Computed properties of HfWO4 (P-1)

The starting structure is that of HfO2 (P2_1/c), with half of the Hf replaced by W in one ordered arrangement.

Method
We optimised the atoms and lattice with plane-wave PBE, keeping the symmetry. For comparison we relaxed it with the machine-learned potential PET-OMAD-S.

Computing times, on virtual CPUs of a shared Intel Xeon (Granite Rapids) server
Method | k-points | One run
PBE | 7×7×7 | 94 s on 6 CPUs
r2SCAN | 7×7×7 | 2.6 min on 2 CPUs
PET-OMAD-S | n/a | under 1 s on 1 CPU
One run is the wall time to compute the 12-atom cell from scratch, at fixed geometry with those k-points, plus any analysis of its bands, orbitals and charges, which differs between methods.

The density of states is a broadened average over interpolated bands, and can be 20% or more from the value at the Fermi level itself.

Structure
The crystal is triclinic (P-1). Its primitive cell in POSCAR format:
HfWO4
1.0
5.1355 -0.0055 -0.1665
-0.0063 5.0119 -0.0154
-1.0509 -0.0154 5.2617
O Hf W
8 2 2
Direct
0.4391 0.7384 0.9843
0.5608 0.2652 0.5158
0.5609 0.2616 0.0157
0.4392 0.7348 0.4842
0.0613 0.3337 0.3594
0.936 0.8192 0.1467
0.9387 0.6663 0.6406
0.064 0.1808 0.8533
0.7203 0.9544 0.7935
0.2797 0.0456 0.2065
0.2834 0.4484 0.7006
0.7166 0.5516 0.2994

Properties
Property | Method and value
Formation energy (eV/atom) | PBE gives −2.432
Volume per atom (Å³) | PBE gives 11.21, PET-OMAD-S gives 10.79
Bulk modulus (GPa) | PBE gives 227, PET-OMAD-S gives 241
Density of states within 0.4 eV of E_F (states/eV per atom) | PBE gives 0.47
Shear modulus (GPa) | PBE gives 101, PET-OMAD-S gives 100
Debye temperature from elasticity (K) | PBE gives 461, PET-OMAD-S gives 457
Highest phonon at Γ (cm⁻¹) | PBE gives 707, PET-OMAD-S gives 730

It has no band gap in PBE, and the states at the Fermi level are mainly W d.

Stability
At 0 K, PBE finds no imaginary vibration at the zone centre.